Relaxed structures: Cd3ZnSTe3

One point defect at a time was put into Cd3ZnSTe3: Zn-on-Cd antisite (next to 1 S and 3 Te); Te vacancy (next to 3 Cd and 1 Zn); Te vacancy (next to 4 Cd). The perfect cell has 32 atoms. Its lattice was held, and the atoms relaxed.

Cd3ZnSTe3 (Amm2), relaxed in HSE06:
{"group": "Amm2", "cell": {"a": 4.422, "b": 8.958, "c": 12.568}, "sites": [["Cd", "2a", 0, 0, 0.5015], ["Cd", "4e", 0.5, 0.2291, 0.7581], ["S", "2b", 0.5, 0, 0.8855], ["Te", "2b", 0.5, 0, 0.37], ["Te", "4d", 0, 0.2386, 0.1196], ["Zn", "2a", 0, 0, 0.9877]]}

A neutral Zn-on-Cd antisite (next to 1 S and 3 Te) in Cd3ZnSTe3 (Amm2), 32-atom cell, relaxed in HSE06:
32
Lattice="0 -8.9585 0 8.8448 -4.4792 6.284 -8.8448 -4.4792 6.284" pbc="T T T"
Cd 0.027 -4.484 0.031
Zn -0.021 -8.924 0.189
Te -2.243 -4.479 1.616
Te 2.211 -4.57 1.725
Cd -2.224 -11.016 3.031
Cd 2.211 -11 3.038
Zn 2.211 -6.911 3.022
Cd -2.218 -6.9 3.052
Te 0.098 -6.636 4.675
Te 4.325 -6.636 4.675
Te -4.424 -11.287 4.792
Te -0.006 -11.31 4.766
Te 4.428 -11.31 4.766
Te -4.426 -6.612 4.825
Cd 0.017 -8.944 6.22
Cd 4.405 -8.944 6.22
Cd -4.449 -8.963 6.315
Zn 0.036 -13.465 6.399
Zn 4.387 -13.465 6.399
Zn -4.401 -13.403 6.473
S -2.181 -13.439 7.716
S 2.211 -13.448 7.721
S 6.603 -13.439 7.716
S -6.634 -13.326 7.826
Te -2.18 -8.958 7.9
Te 2.211 -8.97 7.907
Cd -2.198 -15.495 9.315
Cd 2.211 -15.51 9.327
Cd -2.204 -11.379 9.336
Cd 2.211 -11.384 9.342
Te 0.001 -15.767 11.076
Te 0.004 -11.092 11.109

A neutral Zn-on-Cd antisite (next to 1 S and 3 Te) in Cd3ZnSTe3 (Amm2), 32-atom cell, relaxed in PBEsol:
32
Lattice="0 -8.8615 0 8.7354 -4.4307 6.2094 -8.7354 -4.4307 6.2094" pbc="T T T"
Cd 0.026 -4.435 0.024
Zn -0.009 -8.825 0.205
Te -2.22 -4.431 1.599
Te 2.184 -4.524 1.712
Cd -2.197 -10.887 2.991
Cd 2.184 -10.874 2.997
Cd -2.197 -6.834 3.014
Zn 2.184 -6.839 2.986
Te 0.099 -6.554 4.615
Te 4.268 -6.554 4.615
Te -4.369 -11.175 4.74
Te -0.007 -11.2 4.712
Te 4.375 -11.2 4.712
Te -4.375 -6.529 4.777
Cd 0.02 -8.846 6.132
Cd 4.348 -8.846 6.132
Cd -4.394 -8.866 6.234
Zn 0.03 -13.324 6.337
Zn 4.338 -13.324 6.337
Zn -4.359 -13.256 6.414
S -2.151 -13.293 7.613
S 2.184 -13.304 7.617
S 6.519 -13.293 7.613
S -6.552 -13.174 7.729
Te -2.148 -8.862 7.809
Te 2.184 -8.875 7.817
Cd -2.17 -15.318 9.201
Cd 2.184 -15.332 9.213
Cd -2.171 -11.265 9.223
Cd 2.184 -11.274 9.227
Te 0.002 -15.606 10.949
Te 0.007 -10.96 10.986

A neutral Zn-on-Cd antisite (next to 1 S and 3 Te) in Cd3ZnSTe3 (Amm2), 32-atom cell, relaxed in r2SCAN:
32
Lattice="0 -8.9517 0 8.8162 -4.4758 6.2709 -8.8162 -4.4758 6.2709" pbc="T T T"
Cd 0.027 -4.48 0.034
Zn -0.017 -8.911 0.192
Te -2.24 -4.476 1.619
Te 2.204 -4.571 1.733
Cd -2.218 -10.999 3.02
Cd 2.204 -10.981 3.024
Cd -2.217 -6.903 3.043
Zn 2.204 -6.903 3.018
Te 0.101 -6.63 4.664
Te 4.307 -6.63 4.664
Te -4.41 -11.282 4.791
Te -0.006 -11.311 4.76
Te 4.414 -11.311 4.76
Te -4.414 -6.598 4.83
Cd 0.02 -8.94 6.201
Cd 4.388 -8.94 6.201
Cd -4.435 -8.955 6.305
Zn 0.036 -13.46 6.381
Zn 4.372 -13.46 6.381
Zn -4.391 -13.386 6.463
S -2.169 -13.429 7.684
S 2.204 -13.441 7.689
S 6.577 -13.429 7.684
S -6.612 -13.299 7.807
Te -2.168 -8.952 7.89
Te 2.204 -8.967 7.897
Cd -2.19 -15.475 9.291
Cd 2.204 -15.493 9.303
Cd -2.191 -11.379 9.314
Cd 2.204 -11.387 9.321
Te 0.002 -15.758 11.061
Te 0.006 -11.074 11.101

A neutral Te vacancy (next to 3 Cd and 1 Zn) in Cd3ZnSTe3 (Amm2), 32-atom cell, relaxed in HSE06:
31
Lattice="0 -8.9585 0 8.8448 -4.4792 6.284 -8.8448 -4.4792 6.284" pbc="T T T"
Zn 0 -8.839 0.227
S -2.072 -8.818 1.508
S 2.072 -8.818 1.508
Te -2.138 -4.225 1.765
Te 2.138 -4.225 1.765
Cd -2.208 -6.686 3.096
Cd 2.208 -6.686 3.096
Cd -1.619 -10.832 3.356
Cd 1.619 -10.832 3.356
Te -4.342 -11.247 4.723
Te 4.342 -11.247 4.723
Te -4.538 -6.62 4.739
Te 4.538 -6.62 4.739
Te 0 -6.636 4.847
Cd 0 -9.414 5.566
Zn -5.069 -4.423 6.139
Zn 5.069 -4.423 6.139
Cd -4.493 -8.932 6.359
Cd 4.493 -8.932 6.359
Zn 0 -5.036 7.031
Te -2.028 -9.111 7.643
Te 2.028 -9.111 7.643
S -2.088 -13.561 7.827
S 2.088 -13.561 7.827
Cd -2.09 -11.443 9.26
Cd 2.09 -11.443 9.26
Cd -2.229 -6.724 9.258
Cd 2.229 -6.724 9.258
Te 0 -15.771 11.058
Te 0 -11.011 11.123
Cd 0 -13.411 12.536

A neutral Te vacancy (next to 3 Cd and 1 Zn) in Cd3ZnSTe3 (Amm2), 32-atom cell, relaxed in PBEsol:
31
Lattice="0 -8.8615 0 8.7354 -4.4307 6.2094 -8.7354 -4.4307 6.2094" pbc="T T T"
Zn 0 -8.749 0.224
S -2.055 -8.724 1.491
S 2.055 -8.724 1.491
Te -2.11 -4.165 1.763
Te 2.11 -4.165 1.763
Cd -2.177 -6.624 3.052
Cd 2.177 -6.624 3.052
Cd -1.577 -10.684 3.332
Cd 1.577 -10.684 3.332
Te -4.275 -11.124 4.661
Te 4.275 -11.124 4.661
Te -4.473 -6.547 4.691
Te 4.473 -6.547 4.691
Te 0 -6.572 4.805
Cd 0 -9.341 5.458
Zn -4.934 -4.374 6.106
Zn 4.934 -4.374 6.106
Cd -4.442 -8.839 6.291
Cd 4.442 -8.839 6.291
Zn 0 -4.982 6.951
Te -1.982 -9.019 7.539
Te 1.982 -9.019 7.539
S -2.099 -13.409 7.696
S 2.099 -13.409 7.696
Cd -2.074 -11.321 9.149
Cd 2.074 -11.321 9.149
Cd -2.203 -6.656 9.133
Cd 2.203 -6.656 9.133
Te 0 -15.603 10.921
Te 0 -10.888 10.992
Cd 0 -13.268 12.393

A neutral Te vacancy (next to 3 Cd and 1 Zn) in Cd3ZnSTe3 (Amm2), 32-atom cell, relaxed in r2SCAN:
31
Lattice="0 -8.9517 0 8.8162 -4.4758 6.2709 -8.8162 -4.4758 6.2709" pbc="T T T"
Zn 0 -8.831 0.228
S -2.063 -8.815 1.501
S 2.063 -8.815 1.501
Te -2.128 -4.209 1.775
Te 2.128 -4.209 1.775
Cd -2.198 -6.684 3.082
Cd 2.198 -6.684 3.082
Cd -1.59 -10.812 3.373
Cd 1.59 -10.812 3.373
Te -4.333 -11.241 4.717
Te 4.333 -11.241 4.717
Te -4.521 -6.608 4.737
Te 4.521 -6.608 4.737
Te 0 -6.629 4.849
Cd 0 -9.425 5.534
Zn -5.063 -4.417 6.122
Zn 5.063 -4.417 6.122
Cd -4.487 -8.926 6.349
Cd 4.487 -8.926 6.349
Zn 0 -5.031 7.021
Te -2.017 -9.113 7.622
Te 2.017 -9.113 7.622
S -2.087 -13.55 7.789
S 2.087 -13.55 7.789
Cd -2.084 -11.443 9.241
Cd 2.084 -11.443 9.241
Cd -2.218 -6.724 9.223
Cd 2.218 -6.724 9.223
Te 0 -15.761 11.04
Te 0 -10.991 11.107
Cd 0 -13.397 12.51

A neutral Te vacancy (next to 4 Cd) in Cd3ZnSTe3 (Amm2), 32-atom cell, relaxed in HSE06:
31
Lattice="0 -8.9585 0 8.8448 -4.4792 6.284 -8.8448 -4.4792 6.284" pbc="T T T"
Zn 0.069 -8.904 0.229
S -1.902 -8.97 1.524
Cd -2.109 -6.882 2.958
Cd 2.204 -6.841 3.024
Cd -2.078 -11.008 3.09
Cd 2.204 -10.984 3.066
Te -4.493 -11.372 4.621
Te -4.397 -6.59 4.667
Te 0.038 -6.669 4.861
Te 4.37 -6.669 4.861
Te 0.094 -11.026 4.997
Te 4.314 -11.026 4.997
Cd -4.372 -8.992 6.138
Zn 0.453 -4.407 6.094
Zn 3.955 -4.407 6.094
Zn -4.505 -13.383 6.513
Cd 0.638 -8.742 6.804
Cd 3.771 -8.742 6.804
S 2.204 -13.581 7.685
S -6.641 -13.407 7.723
S -2.535 -13.449 7.808
Te -6.641 -8.904 7.835
Te -2.102 -8.914 7.834
Te 6.51 -8.914 7.834
Cd 2.204 -7.21 8.953
Cd -2.328 -11.362 9.242
Cd -2.358 -15.487 9.374
Cd 2.204 -11.849 9.536
Te 0.057 -15.852 10.905
Te -0.04 -11.069 10.951
Cd -0.065 -13.471 12.421

A neutral Te vacancy (next to 4 Cd) in Cd3ZnSTe3 (Amm2), 32-atom cell, relaxed in PBEsol:
31
Lattice="0 -8.8615 0 8.7354 -4.4307 6.2094 -8.7354 -4.4307 6.2094" pbc="T T T"
Zn 0.042 -8.809 0.16
Cd -2.106 -6.802 2.92
Cd 2.177 -6.749 3.022
Cd -2.089 -10.874 3.067
Cd 2.177 -10.894 3.081
Te -4.483 -11.235 4.557
Te -4.36 -6.507 4.618
Te -0.003 -6.596 4.804
Te 4.356 -6.596 4.804
Te 0.05 -10.929 4.954
Te 4.303 -10.929 4.954
Cd -4.314 -8.888 6.075
Zn 0.011 -13.245 6.264
Zn 4.343 -13.245 6.264
Zn -4.423 -13.24 6.369
Cd 0.668 -8.663 6.693
Cd 3.686 -8.663 6.693
S 2.177 -13.448 7.537
S -6.558 -13.268 7.642
S -2.281 -13.294 7.592
S 6.635 -13.294 7.592
Te -2.054 -8.804 7.733
Te 6.408 -8.804 7.733
Te -6.558 -8.806 7.751
Cd 2.177 -7.043 8.716
Cd -2.275 -11.233 9.13
Cd -2.293 -15.304 9.277
Cd 2.177 -11.805 9.401
Te 0.101 -15.666 10.766
Te -0.021 -10.937 10.828
Cd -0.067 -13.319 12.285

A neutral Te vacancy (next to 4 Cd) in Cd3ZnSTe3 (Amm2), 32-atom cell, relaxed in r2SCAN:
31
Lattice="0 -8.9517 0 8.8162 -4.4758 6.2709 -8.8162 -4.4758 6.2709" pbc="T T T"
Zn 0.076 -8.891 0.22
S -1.897 -8.966 1.5
Te 2.197 -4.415 1.562
Cd -2.093 -6.879 2.938
Cd 2.197 -6.843 3.023
Cd -2.067 -10.993 3.084
Cd 2.197 -10.966 3.074
Te -4.483 -11.359 4.616
Te -4.383 -6.564 4.648
Te 0.031 -6.676 4.866
Te 4.363 -6.676 4.866
Te 0.087 -11.026 5.01
Te 4.307 -11.026 5.01
Cd -4.368 -8.968 6.113
Zn 0.457 -4.416 6.077
Zn 3.937 -4.416 6.077
Zn -4.498 -13.367 6.491
Cd 0.661 -8.745 6.824
Cd 3.733 -8.745 6.824
S 2.197 -13.588 7.663
S -6.619 -13.398 7.693
S -2.525 -13.442 7.771
Te -2.102 -8.901 7.814
Te 6.496 -8.901 7.814
Cd 2.197 -7.227 8.925
Cd -2.329 -11.355 9.209
Cd -2.355 -15.469 9.355
Cd 2.197 -11.835 9.494
Te 0.061 -15.835 10.887
Te -0.039 -11.04 10.919
Cd -0.054 -13.444 12.384
